Relaxed structures: BaCu2Se2

In BaCu2Se2, every Cu atom was replaced by Li, Ag or Au. Each began in the structure of BaCu2Se2, and the atoms and the lattice relaxed within its symmetry.

BaCu2Se2 (I4/mmm), relaxed in r2SCAN (GPAW):
{"group": "I4/mmm", "cell": {"a": 4.054, "c": 13.217}, "sites": [["Ba", "2a", 0, 0, 0], ["Cu", "4d", 0, 0.5, 0.25], ["Se", "4e", 0, 0, 0.3621]]}

BaCu2Se2 (I4/mmm), relaxed in WC (SIESTA):
{"group": "I4/mmm", "cell": {"a": 4.029, "c": 13.032}, "sites": [["Ba", "2a", 0, 0, 0], ["Cu", "4d", 0, 0.5, 0.25], ["Se", "4e", 0, 0, 0.366]]}

BaLi2Se2 (I4/mmm), relaxed in PBEsol (VASP):
{"group": "I4/mmm", "cell": {"a": 4.082, "c": 13.349}, "sites": [["Ba", "2a", 0, 0, 0], ["Li", "4d", 0, 0.5, 0.25], ["Se", "4e", 0, 0, 0.3641]]}

BaAg2Se2 (I4/mmm), relaxed in PBEsol (VASP):
{"group": "I4/mmm", "cell": {"a": 4.148, "c": 13.811}, "sites": [["Ag", "4d", 0, 0.5, 0.25], ["Ba", "2a", 0, 0, 0], ["Se", "4e", 0, 0, 0.3788]]}

BaAg2Se2 (I4/mmm), relaxed in WC (SIESTA):
{"group": "I4/mmm", "cell": {"a": 4.176, "c": 13.974}, "sites": [["Ag", "4d", 0, 0.5, 0.25], ["Ba", "2a", 0, 0, 0], ["Se", "4e", 0, 0, 0.3803]]}

BaAu2Se2 (I4/mmm), unstable to distortion according to a learned potential, relaxed in PBEsol (VASP):
{"group": "I4/mmm", "cell": {"a": 4.152, "c": 13.552}, "sites": [["Au", "4d", 0, 0.5, 0.25], ["Ba", "2a", 0, 0, 0], ["Se", "4e", 0, 0, 0.3842]]}

BaAu2Se2 (I4/mmm), unstable to distortion according to a learned potential, relaxed in r2SCAN (GPAW):
{"group": "I4/mmm", "cell": {"a": 4.198, "c": 14.093}, "sites": [["Au", "4d", 0, 0.5, 0.25], ["Ba", "2a", 0, 0, 0], ["Se", "4e", 0, 0, 0.3826]]}

BaAu2Se2 (I4/mmm), unstable to distortion according to a learned potential, relaxed in WC (SIESTA):
{"group": "I4/mmm", "cell": {"a": 4.183, "c": 13.743}, "sites": [["Au", "4d", 0, 0.5, 0.25], ["Ba", "2a", 0, 0, 0], ["Se", "4e", 0, 0, 0.3864]]}
